Nb2WVO8 (C2/m)

The starting structure is that of NbO2 (P4_2/mnm), with 1/4 of the Nb replaced by W and 1/4 of the Nb replaced by V in one ordered arrangement.

Structure relaxed by PBE in a DFT program. Also run on that structure: the hybrid HSE06. Relaxed separately: the machine-learned potential MACE-MPA-0.

Computing times, on virtual CPUs of a shared Intel Xeon (Granite Rapids) server
Method | k-points | One run
PBE | 7×7×7 | 2.4 min on 4 CPUs
HSE06 | 4×4×4 | 7 min on 4 CPUs
MACE-MPA-0 | n/a | under 1 s on 1 CPU
One run is the wall time to compute the 12-atom cell from scratch, at fixed geometry with those k-points, plus any analysis of its bands, orbitals and charges, which differs between methods.

A machine-learned potential finds that this structure, once disturbed, distorts and gains at least 9 meV per atom. The density of states is a broadened average over interpolated bands, and can be 20% or more from the value at the Fermi level itself. Bulk Nb2WVO8 was computed with parallel spins. At its relaxed geometry under PBE, the lower of two antiparallel starts ends about 25 meV per magnetic atom lower, so the moment, gap and stability given are not the ground state's.

data_Nb2WVO8
_symmetry_space_group_name_H-M 'C2/m'
_symmetry_Int_Tables_number 12
_cell_length_a 9.715
_cell_length_b 5.856
_cell_length_c 4.841
_cell_angle_alpha 90
_cell_angle_beta 90.4
_cell_angle_gamma 90
loop_
_atom_site_label
_atom_site_fract_x
_atom_site_fract_y
_atom_site_fract_z
O1 0.4005 0.2599 0.2964
O2 0.1457 0 0.2174
O3 0.6453 0 0.2076
V1 0 0.5 0.5
Nb1 0.25 0.25 0
W1 0 0 0.5

At 0 K, MACE-MPA-0 finds it unstable, with imaginary vibration at the zone centre (down to 112i cm⁻¹).

Property | Method and value
Formation energy (eV/atom) | PBE gives −2.313
Spin moment per atom (μB) | PBE gives 0.18, HSE06 gives 0.29
Volume per atom (Å³) | PBE gives 11.48, MACE-MPA-0 gives 12.11
Bulk modulus (GPa) | MACE-MPA-0 gives 151
Density of states within 0.4 eV of E_F (states/eV per atom) | PBE gives 0.55

It has no band gap in PBE, and the states at the Fermi level are mainly Nb d, V d and W d.